Ba8Au2P (C2/m)

The starting structure is a calculated one from the Alexandria database (agm005871291).

We optimised the atoms and lattice with plane-wave r2SCAN in our DFT code, keeping the symmetry. We then ran the hybrid HSE06 (our DFT code) on the result. For comparison we relaxed it with PBEsol (our DFT code) and the machine-learned potential MACE-MPA-0.

Computing times, on virtual CPUs of a shared AMD EPYC server
Method | k-points | One run
r2SCAN (our DFT code) | 4×4×4 | 94 s on 1 CPU
r2SCAN (GPAW) | 4×4×4 | not given
PBEsol (our DFT code) | 4×4×4 | 68 s on 1 CPU
MS-PBEl (VASP) | 4×4×4 | not given
r2SCAN+D3(BJ)-ATM (our DFT code) | 4×4×4 | 58 s on 4 CPUs
HSE06 (our DFT code) | 4×4×4 | 74 s on 6 CPUs
MACE-MPA-0 | n/a | under 1 s on 1 CPU
One run is the wall time to compute the 11-atom cell from scratch, at fixed geometry with those k-points, plus any analysis of its bands, orbitals and charges, which differs between methods.

The formation energy's elemental references include orthorhombic P. HSE06 tends to make a metal's bands too wide and its moments too large, so a GGA is often nearer to measurement. The density of states is a broadened average over interpolated bands, and can be 20% or more from the value at the Fermi level itself.

The crystal is monoclinic (C2/m). Its primitive cell in extended XYZ format, in Å:
11
Lattice="7.05 -5.1074 -0.0293 7.05 5.1074 -0.0293 -2.4702 0 7.6647" pbc="T T T"
P 0 0 0
Ba 0.094 0 5.88
Ba 11.536 0 1.726
Ba 5.406 0 1.873
Ba 6.224 0 5.733
Ba 8.449 -3.004 1.902
Ba 3.181 3.004 5.704
Ba 3.181 -3.004 5.704
Ba 8.449 3.004 1.902
Au 3.042 0 4.112
Au 8.588 0 3.494

Property | r2SCAN | HSE06 | PBEsol | MACE-MPA-0
Formation energy (eV/atom) | −0.540 | n/a | −0.444 | −0.469
Volume per atom (Å³) | 50.11 | n/a | 46.65 | 49.93
Bulk modulus (GPa) | n/a | n/a | 15 | 18
Density of states within 0.4 eV of E_F (states/eV per atom) | 1.08 | 0.90 | 1.20 | n/a
Shear modulus (GPa) | n/a | n/a | 6 | 8
Debye temperature from elasticity (K) | n/a | n/a | 104 | 119
Highest phonon at Γ (cm⁻¹) | n/a | n/a | 195 | 190

It has no band gap in r2SCAN. It has none in HSE06 either.

At 0 K, PBEsol finds no imaginary vibration at the zone centre.